Relaxed structures: Hf2TaNbC4

The Hf and Ta atoms of Hf2TaNbC4 were arranged in different patterns on the sites that they share. All patterns used one cell of 16 atoms with 6 of these sites, and the atoms and the lattice relaxed.

Hf2TaNbC4 (Cmmm), relaxed in PBEsol (VASP):
{"group": "Cmmm", "cell": {"a": 6.402, "b": 9.011, "c": 3.199}, "sites": [["C", "4h", 0.2481, 0.5, 0.5], ["C", "4i", 0, 0.251, 0], ["Hf", "4f", 0.25, 0.25, 0.5], ["Nb", "2a", 0, 0, 0], ["Ta", "2b", 0, 0.5, 0]]}

Hf2TaNbC4 (Imma), Imma order with 46% unlike pairs, relaxed in PBEsol (VASP):
{"group": "Imma", "cell": {"a": 6.391, "b": 6.391, "c": 9.038}, "sites": [["C", "8h", 0, 0.0062, 0.7523], ["C", "8i", 0.2452, 0.25, 0.9968], ["Hf", "4b", 0, 0, 0.5], ["Hf", "4c", 0.25, 0.25, 0.25], ["Nb", "4a", 0, 0, 0], ["Ta", "4d", 0.25, 0.25, 0.75]]}
